Relaxed structures: VRuAg2

Films of VRuAg2 were cut with (100) or (101) faces. Each has the bulk's composition, and bare surfaces. Indices refer to the conventional cell of the ordered crystal (P4/nmm). The in-plane lattice was held at the bulk's, and all atoms relaxed.

The (100) surface of VRuAg2 (P4/nmm), 8.8 Å film, relaxed in r2SCAN:
24
Lattice="2.946 0 0 0 14.2442 0 0 0 20.307" pbc="T T F"
Ru 1.473 12.492 6.33
V 1.473 0.511 6.457
Ag 1.473 4.02 6.539
Ag 1.473 8.239 6.665
Ru 0 1.883 7.68
Ag 0 10.379 7.79
Ag 0 6.129 7.878
V 0 13.312 8.048
V 1.473 0.748 9.334
Ag 1.473 4.126 9.325
Ag 1.473 8.196 9.458
Ru 1.473 12.101 9.598
Ru 0 2.143 10.709
Ag 0 6.048 10.849
Ag 0 10.118 10.982
V 0 13.496 10.973
V 1.473 0.932 12.259
Ag 1.473 8.115 12.429
Ag 1.473 3.865 12.517
Ru 1.473 12.362 12.627
Ag 0 6.006 13.642
Ag 0 10.224 13.768
V 0 13.733 13.85
Ru 0 1.752 13.977

The (100) surface of VRuAg2 (P4/nmm), 8.8 Å film, relaxed in PBEsol:
24
Lattice="2.9229 0 0 0 14.063 0 0 0 20.307" pbc="T T F"
Ru 1.461 12.284 6.36
V 1.461 0.499 6.479
Ag 1.461 3.982 6.564
Ag 1.461 8.137 6.693
Ru 0 1.878 7.713
Ag 0 10.234 7.835
Ag 0 6.063 7.9
V 0 13.13 8.056
V 1.461 0.723 9.338
Ag 1.461 4.088 9.321
Ag 1.461 8.09 9.459
Ru 1.461 11.925 9.621
Ru 0 2.138 10.686
Ag 0 5.973 10.848
Ag 0 9.975 10.986
V 0 13.34 10.969
V 1.461 0.933 12.251
Ag 1.461 8 12.407
Ag 1.461 3.829 12.472
Ru 1.461 12.185 12.594
Ag 0 5.926 13.614
Ag 0 10.081 13.743
V 0 13.564 13.828
Ru 0 1.779 13.947

The (101) surface of VRuAg2 (P4/nmm), 8.6 Å film, relaxed in r2SCAN:
24
Lattice="14.5457 0 0 0 2.946 0 0 0 21.3468" pbc="T T F"
Ag 3.67 0 6.597
V 13.723 1.473 6.994
Ag 7.472 0 7.332
Ru 1.373 1.473 7.438
Ru 12.037 0 7.868
Ag 5.304 1.473 8.406
Ag 9.493 1.473 8.618
V 0.126 0 8.918
Ag 2.989 0 9.419
V 12.707 1.473 9.684
Ag 7.165 0 10.133
Ru 10.959 0 10.608
Ru 0.877 1.473 10.739
Ag 4.671 1.473 11.214
V 13.675 0 11.663
Ag 8.847 1.473 11.928
V 11.71 1.473 12.429
Ag 2.343 0 12.729
Ag 6.532 0 12.941
Ru 14.344 1.473 13.479
Ru 10.462 0 13.909
Ag 4.364 1.473 14.015
V 12.659 0 14.353
Ag 8.166 1.473 14.75

The (101) surface of VRuAg2 (P4/nmm), 8.6 Å film, relaxed in PBEsol:
24
Lattice="14.3635 0 0 0 2.9229 0 0 0 21.3468" pbc="T T F"
Ag 3.667 0 6.639
V 13.546 1.461 7.014
Ag 7.354 0 7.347
Ru 1.394 1.461 7.45
Ru 11.858 0 7.905
Ag 5.239 1.461 8.455
Ag 9.342 1.461 8.647
V 0.135 0 8.917
Ag 2.948 0 9.424
V 12.558 1.461 9.698
Ag 7.088 0 10.131
Ru 10.801 0 10.597
Ru 0.886 1.461 10.75
Ag 4.6 1.461 11.216
V 13.493 0 11.649
Ag 8.739 1.461 11.923
V 11.552 1.461 12.429
Ag 2.346 0 12.7
Ag 6.449 0 12.892
Ru 14.193 1.461 13.442
Ru 10.294 0 13.897
Ag 4.334 1.461 14
V 12.505 0 14.333
Ag 8.02 1.461 14.708
